Relaxed structures: Nb3B2

Films of Nb3B2 with (100) faces were cut to different thicknesses. Each has the bulk's composition, and bare surfaces. The in-plane lattice was held at the bulk's, and all atoms relaxed.

The (100) surface of Nb3B2 (P4/mbm), 6.2 Å film, relaxed in PBEsol (Quantum ESPRESSO):
10
Lattice="6.1637 0 0 0 3.2668 0 0 0 18.2797" pbc="T T F"
Nb 4.008 1.633 6.694
B 2.527 0 7.144
Nb 0.043 0 7.466
B 3.777 0 8.377
Nb 1.972 1.633 8.751
Nb 5.054 1.633 9.529
B 0.695 0 9.903
Nb 3.125 0 10.813
B 5.609 0 11.136
Nb 0.926 1.633 11.585

The (100) surface of Nb3B2 (P4/mbm), 9.2 Å film, relaxed in PBEsol (Quantum ESPRESSO):
15
Lattice="6.1637 0 0 0 3.2668 0 0 0 21.3597" pbc="T T F"
Nb 4.071 1.633 6.68
B 2.579 0 7.14
Nb 0.077 0 7.483
B 3.867 0 8.335
Nb 1.96 1.633 8.723
Nb 5.096 1.633 9.582
B 0.642 0 10.004
Nb 3.082 0 10.68
B 5.522 0 11.356
Nb 1.068 1.633 11.778
Nb 4.204 1.633 12.637
B 2.296 0 13.025
Nb 6.086 0 13.877
B 3.584 0 14.22
Nb 2.093 1.633 14.68

The (100) surface of Nb3B2 (P4/mbm), 12.3 Å film, relaxed in PBEsol (Quantum ESPRESSO):
20
Lattice="6.1637 0 0 0 3.2668 0 0 0 24.4396" pbc="T T F"
Nb 4.045 1.633 6.677
B 2.555 0 7.136
Nb 0.051 0 7.482
B 3.836 0 8.337
Nb 1.943 1.633 8.723
Nb 5.071 1.633 9.58
B 0.616 0 10
Nb 3.06 0 10.688
B 5.484 0 11.326
Nb 1.077 1.633 11.77
Nb 4.158 1.633 12.669
B 2.402 0 13.114
Nb 6.142 0 13.751
B 3.698 0 14.44
Nb 1.989 1.633 14.86
Nb 5.025 1.633 15.717
B 0.754 0 16.103
Nb 3.132 0 16.958
B 5.637 0 17.304
Nb 0.963 1.633 17.763
